Relaxed structures: InAl5N5P

One point defect at a time was put into InAl5N5P: N vacancy (site 2 of 5); N vacancy (site 4 of 5); H interstitial. The perfect cell has 36 atoms. Its lattice was held, and the atoms relaxed.

InAl5N5P (Cm), relaxed in r2SCAN:
{"group": "Cm", "cell": {"a": 12.098, "b": 3.272, "c": 7.893, "beta": 104.74}, "sites": [["Al", "2a", 0.0588, 0.5, 0.1097], ["Al", "2a", 0.2009, 0, 0.4185], ["Al", "2a", 0.2806, 0, 0.0672], ["Al", "2a", 0.3943, 0.5, 0.8248], ["Al", "2a", 0.4527, 0.5, 0.3591], ["In", "2a", 0.1082, 0.5, 0.7173], ["N", "2a", 0.0874, 0, 0.5375], ["N", "2a", 0.1478, 0, 0.1706], ["N", "2a", 0.27, 0.5, 0.9338], ["N", "2a", 0.4348, 0, 0.2241], ["N", "2a", 0.4807, 0, 0.8732], ["P", "2a", 0.3237, 0.5, 0.5243]]}

InAl5N5P (Cm), relaxed in PBEsol:
{"group": "Cm", "cell": {"a": 12.103, "b": 3.272, "c": 7.896, "beta": 104.78}, "sites": [["Al", "2a", 0.0593, 0.5, 0.1096], ["Al", "2a", 0.2009, 0, 0.4188], ["Al", "2a", 0.2804, 0, 0.0671], ["Al", "2a", 0.3943, 0.5, 0.8254], ["Al", "2a", 0.4528, 0.5, 0.3584], ["In", "2a", 0.1078, 0.5, 0.7174], ["N", "2a", 0.0874, 0, 0.5387], ["N", "2a", 0.1478, 0, 0.1705], ["N", "2a", 0.2692, 0.5, 0.9333], ["N", "2a", 0.4349, 0, 0.2234], ["N", "2a", 0.4808, 0, 0.8727], ["P", "2a", 0.3244, 0.5, 0.5248]]}

InAl5N5P (Cm), relaxed in r2SCAN+SOC:
{"group": "Cm", "cell": {"a": 12.097, "b": 3.272, "c": 7.892, "beta": 104.73}, "sites": [["Al", "2a", 0.0589, 0.5, 0.1097], ["Al", "2a", 0.201, 0, 0.4186], ["Al", "2a", 0.2806, 0, 0.0672], ["Al", "2a", 0.3943, 0.5, 0.8247], ["Al", "2a", 0.4527, 0.5, 0.3591], ["In", "2a", 0.1082, 0.5, 0.7173], ["N", "2a", 0.0874, 0, 0.5376], ["N", "2a", 0.1478, 0, 0.1706], ["N", "2a", 0.27, 0.5, 0.9337], ["N", "2a", 0.4348, 0, 0.2241], ["N", "2a", 0.4807, 0, 0.8732], ["P", "2a", 0.3236, 0.5, 0.5243]]}

A neutral N vacancy (site 2 of 5) in InAl5N5P (Cm), 36-atom cell, relaxed in r2SCAN:
35
Lattice="-6.0489 -4.9085 0.0226 6.0489 -4.9085 -0.0226 -1.9798 0 7.6403" pbc="T T T"
Al 3.285 -6.599 0.545
Al -2.781 -4.909 0.518
Al 3.285 -3.218 0.545
Al 0.5 -8.178 0.834
Al 0.483 -4.909 0.807
Al 0.5 -1.639 0.834
N 1.471 -6.528 1.277
N -4.601 -4.909 1.315
N 1.471 -3.289 1.277
N -1.218 -8.169 1.731
N -1.237 -4.909 1.71
N -1.218 -1.648 1.731
Al 4.76 -4.909 2.731
Al -1.289 -6.523 2.753
Al -1.289 -3.294 2.753
Al 1.591 -6.536 3.18
Al -4.462 -4.909 3.214
Al 1.591 -3.281 3.18
P -3.186 -6.549 4
P 2.869 -4.909 4.009
P -3.186 -3.268 4
N -0.013 -6.541 4.071
N -6.065 -4.909 4.139
N -0.013 -3.276 4.071
In -0.111 -8.148 5.463
In -0.031 -4.909 5.526
In -0.111 -1.669 5.463
Al -2.921 -6.536 6.293
Al 3.17 -4.909 6.299
Al -2.921 -3.281 6.293
N -1.973 -8.174 6.676
N -2.022 -4.909 6.67
N -1.973 -1.643 6.676
N -4.633 -6.546 7.145
N -4.633 -3.271 7.145

A neutral N vacancy (site 2 of 5) in InAl5N5P (Cm), 36-atom cell, relaxed in PBEsol:
35
Lattice="-6.0513 -4.9087 0.0247 6.0513 -4.9087 -0.0247 -1.9832 0 7.643" pbc="T T T"
Al 3.283 -6.594 0.54
Al -2.785 -4.909 0.519
Al 3.283 -3.224 0.54
Al 0.506 -8.178 0.834
Al 0.488 -4.909 0.807
Al 0.506 -1.64 0.834
N 1.471 -6.527 1.275
N -4.6 -4.909 1.314
N 1.471 -3.29 1.275
N -1.215 -8.171 1.726
N -1.234 -4.909 1.705
N -1.215 -1.647 1.726
Al 4.761 -4.909 2.726
Al -1.288 -6.523 2.75
Al -1.288 -3.294 2.75
Al 1.589 -6.535 3.183
Al -4.466 -4.909 3.217
Al 1.589 -3.282 3.183
P -3.183 -6.55 4.003
P 2.874 -4.909 4.014
P -3.183 -3.267 4.003
N -0.018 -6.538 4.087
N -0.018 -3.279 4.087
N -6.072 -4.909 4.15
In -0.119 -8.151 5.466
In -0.032 -4.909 5.535
In -0.119 -1.666 5.466
Al -2.925 -6.537 6.296
Al 3.158 -4.909 6.307
Al -2.925 -3.28 6.296
N -1.976 -8.175 6.674
N -2.015 -4.909 6.665
N -1.976 -1.643 6.674
N -4.646 -6.547 7.142
N -4.646 -3.271 7.142

A neutral N vacancy (site 2 of 5) in InAl5N5P (Cm), 36-atom cell, relaxed in r2SCAN+SOC:
35
Lattice="-6.0485 -4.9086 0.0221 6.0485 -4.9086 -0.0221 -1.979 0 7.6394" pbc="T T T"
Al 3.285 -6.6 0.545
Al -2.78 -4.909 0.518
Al 3.285 -3.217 0.545
Al 0.5 -8.178 0.834
Al 0.483 -4.909 0.807
Al 0.5 -1.639 0.834
N 1.471 -6.528 1.277
N -4.6 -4.909 1.314
N 1.471 -3.289 1.277
N -1.217 -8.169 1.73
N -1.237 -4.909 1.71
N -1.217 -1.648 1.73
Al 4.76 -4.909 2.732
Al -1.289 -6.523 2.753
Al -1.289 -3.294 2.753
Al 1.591 -6.536 3.181
Al -4.462 -4.909 3.213
Al 1.591 -3.281 3.181
P -3.186 -6.55 4
P 2.869 -4.909 4.008
P -3.186 -3.268 4
N -0.013 -6.541 4.071
N -6.065 -4.909 4.138
N -0.013 -3.276 4.071
In -0.11 -8.148 5.463
In -0.031 -4.909 5.525
In -0.11 -1.669 5.463
Al -2.92 -6.536 6.292
Al 3.171 -4.909 6.298
Al -2.92 -3.281 6.292
N -1.972 -8.174 6.674
N -2.021 -4.909 6.67
N -1.972 -1.643 6.674
N -4.632 -6.546 7.143
N -4.632 -3.271 7.143

A neutral N vacancy (site 4 of 5) in InAl5N5P (Cm), 36-atom cell, relaxed in r2SCAN:
35
Lattice="-6.0489 -4.9085 0.0226 6.0489 -4.9085 -0.0226 -1.9798 0 7.6403" pbc="T T T"
Al 3.292 -6.545 0.493
Al -2.787 -4.904 0.517
Al 3.261 -3.277 0.495
Al 0.502 -8.205 0.808
Al 0.502 -4.885 0.808
Al 0.493 -1.636 0.85
N 1.462 -6.545 1.188
N -4.593 -4.916 1.336
N 1.456 -3.265 1.314
N -1.231 -8.21 1.706
N -1.231 -4.879 1.706
N -1.218 -1.636 1.754
Al -1.211 -6.545 2.642
Al 4.752 -4.913 2.752
Al -1.296 -3.268 2.774
Al 1.432 -6.545 3.071
Al -4.452 -4.909 3.232
Al 1.597 -3.272 3.209
P -3.075 -6.545 4.004
P 2.797 -4.981 3.99
P -3.252 -3.2 4.013
N -0.017 -3.327 4.149
N -6.065 -4.854 4.172
In -0.071 -7.998 5.485
In -0.071 -5.091 5.485
In -0.119 -1.636 5.499
Al -2.895 -6.545 6.32
Al 3.14 -4.908 6.293
Al -2.909 -3.272 6.315
N -1.977 -8.2 6.661
N -1.977 -4.889 6.661
N -1.964 -1.636 6.685
N -4.622 -6.545 7.148
N 1.454 -4.897 7.16
N -4.595 -3.284 7.183

A neutral N vacancy (site 4 of 5) in InAl5N5P (Cm), 36-atom cell, relaxed in PBEsol:
35
Lattice="-6.0513 -4.9087 0.0247 6.0513 -4.9087 -0.0247 -1.9832 0 7.643" pbc="T T T"
Al 3.293 -6.545 0.49
Al -2.791 -4.903 0.518
Al 3.261 -3.278 0.494
Al 0.505 -8.202 0.807
Al 0.505 -4.888 0.807
Al 0.502 -1.636 0.852
N 1.471 -6.545 1.169
N -4.593 -4.913 1.34
N 1.458 -3.268 1.316
N -1.238 -8.212 1.7
N -1.238 -4.878 1.7
N -1.212 -1.636 1.751
Al -1.192 -6.545 2.65
Al 4.761 -4.91 2.742
Al -1.29 -3.271 2.767
Al 1.379 -6.545 3.059
Al -4.459 -4.896 3.236
Al 1.592 -3.285 3.211
P -3.07 -6.545 4.011
P 2.81 -5.012 3.994
P -3.241 -3.17 4.019
N -6.07 -4.843 4.187
N -0.019 -3.338 4.162
In -0.078 -7.983 5.494
In -0.078 -5.106 5.494
In -0.121 -1.636 5.498
Al -2.901 -6.545 6.333
Al 3.139 -4.91 6.302
Al -2.913 -3.271 6.327
N -1.982 -8.201 6.659
N -1.982 -4.888 6.659
N -1.959 -1.636 6.685
N -4.638 -6.545 7.147
N 1.447 -4.896 7.159
N -4.604 -3.285 7.184

A neutral N vacancy (site 4 of 5) in InAl5N5P (Cm), 36-atom cell, relaxed in r2SCAN+SOC:
35
Lattice="-6.0485 -4.9086 0.0221 6.0485 -4.9086 -0.0221 -1.979 0 7.6394" pbc="T T T"
Al 3.29 -6.545 0.495
Al -2.789 -4.904 0.517
Al 3.26 -3.277 0.495
Al 0.504 -8.206 0.81
Al 0.504 -4.884 0.81
Al 0.492 -1.636 0.85
N 1.457 -6.545 1.199
N -4.592 -4.918 1.335
N 1.456 -3.263 1.313
N -1.228 -8.21 1.707
N -1.228 -4.88 1.707
N -1.221 -1.636 1.753
Al -1.225 -6.545 2.641
Al 4.749 -4.915 2.754
Al -1.3 -3.266 2.776
Al 1.452 -6.545 3.082
Al -4.448 -4.914 3.232
Al 1.601 -3.267 3.21
P -3.076 -6.545 4.004
P 2.793 -4.971 3.99
P -3.255 -3.21 4.012
N -0.017 -3.322 4.147
N -6.065 -4.859 4.169
In -0.07 -8.005 5.476
In -0.07 -5.084 5.476
In -0.119 -1.636 5.5
Al -2.893 -6.545 6.317
Al 3.14 -4.908 6.289
Al -2.908 -3.273 6.311
N -1.972 -8.199 6.66
N -1.972 -4.891 6.66
N -1.965 -1.636 6.683
N -4.62 -6.545 7.147
N 1.452 -4.899 7.158
N -4.597 -3.282 7.18

A neutral H interstitial in InAl5N5P (Cm), 36-atom cell, relaxed in r2SCAN:
37
Lattice="-6.0489 -4.9085 0.0226 6.0489 -4.9085 -0.0226 -1.9798 0 7.6403" pbc="T T T"
Al 3.252 -6.549 0.513
Al -2.802 -4.914 0.542
Al 3.24 -3.269 0.515
Al 0.452 -8.178 0.848
Al 0.458 -1.631 0.849
Al 0.486 -4.915 0.865
N 1.446 -6.561 1.317
N -4.629 -4.899 1.319
N 1.424 -3.26 1.316
N -1.269 -8.177 1.744
N -1.244 -4.923 1.741
N -1.271 -1.641 1.758
Al 4.736 -4.897 2.736
Al -1.238 -3.296 2.736
Al -1.293 -6.551 2.766
Al 1.542 -6.542 3.174
Al -4.544 -4.901 3.182
Al 1.579 -3.204 3.196
P -3.184 -6.458 4.04
P 2.839 -4.864 4.011
N -0.008 -6.568 4.116
N -6.093 -4.893 4.132
P -3.112 -3.37 4.078
N -0.008 -3.259 4.117
H -2.994 -1.878 4.119
In -0.148 -8.185 5.526
In -0.127 -4.91 5.501
In -0.132 -1.625 5.51
Al 3.1 -4.901 6.331
Al -2.942 -6.54 6.354
Al -2.922 -3.3 6.41
N -2.024 -8.176 6.7
N -1.991 -4.923 6.721
N -2.024 -1.638 6.694
N -4.647 -6.543 7.183
N 1.402 -4.909 7.167
N -4.637 -3.281 7.192

A neutral H interstitial in InAl5N5P (Cm), 36-atom cell, relaxed in PBEsol:
37
Lattice="-6.0513 -4.9087 0.0247 6.0513 -4.9087 -0.0247 -1.9832 0 7.643" pbc="T T T"
Al 3.248 -6.55 0.511
Al -2.808 -4.915 0.542
Al 3.236 -3.269 0.512
Al 0.454 -8.178 0.848
Al 0.461 -1.63 0.849
Al 0.493 -4.917 0.867
N 1.447 -6.564 1.317
N -4.631 -4.898 1.317
N 1.425 -3.26 1.314
N -1.271 -8.178 1.739
N -1.244 -4.925 1.735
N -1.273 -1.641 1.754
Al 4.734 -4.898 2.731
Al -1.237 -3.298 2.732
Al -1.292 -6.552 2.763
Al 1.545 -6.555 3.182
Al -4.552 -4.897 3.184
Al 1.579 -3.195 3.198
P -3.179 -6.448 4.046
P 2.839 -4.862 4.013
N -0.012 -6.572 4.13
N -6.103 -4.892 4.148
P -3.1 -3.377 4.086
N -0.011 -3.258 4.128
H -2.951 -1.864 4.128
In -0.156 -8.186 5.531
In -0.136 -4.91 5.501
In -0.141 -1.626 5.512
Al 3.096 -4.902 6.333
Al -2.948 -6.54 6.36
Al -2.926 -3.301 6.418
N -2.025 -8.176 6.697
N -1.989 -4.926 6.72
N -2.025 -1.637 6.691
N -4.664 -6.544 7.179
N 1.387 -4.91 7.161
N -4.654 -3.281 7.187

A neutral H interstitial in InAl5N5P (Cm), 36-atom cell, relaxed in r2SCAN+SOC:
37
Lattice="-6.0485 -4.9086 0.0221 6.0485 -4.9086 -0.0221 -1.979 0 7.6394" pbc="T T T"
Al 3.252 -6.55 0.513
Al -2.801 -4.915 0.541
Al 3.24 -3.269 0.514
Al 0.451 -8.178 0.848
Al 0.458 -1.631 0.849
Al 0.487 -4.915 0.865
N 1.446 -6.561 1.317
N -4.629 -4.899 1.319
N 1.425 -3.26 1.316
N -1.269 -8.177 1.744
N -1.244 -4.923 1.741
N -1.271 -1.641 1.758
Al 4.735 -4.897 2.736
Al -1.237 -3.297 2.736
Al -1.293 -6.551 2.765
Al 1.542 -6.541 3.174
Al -4.544 -4.9 3.181
Al 1.58 -3.203 3.196
P -3.184 -6.456 4.04
P 2.838 -4.864 4.011
N -0.008 -6.569 4.116
N -6.093 -4.893 4.132
P -3.11 -3.37 4.078
N -0.007 -3.258 4.116
H -2.992 -1.881 4.116
In -0.148 -8.185 5.526
In -0.127 -4.91 5.501
In -0.132 -1.625 5.509
Al 3.101 -4.901 6.331
Al -2.941 -6.54 6.354
Al -2.92 -3.3 6.41
N -2.023 -8.176 6.699
N -1.99 -4.924 6.72
N -2.023 -1.638 6.693
N -4.646 -6.543 7.182
N 1.402 -4.909 7.167
N -4.636 -3.281 7.19
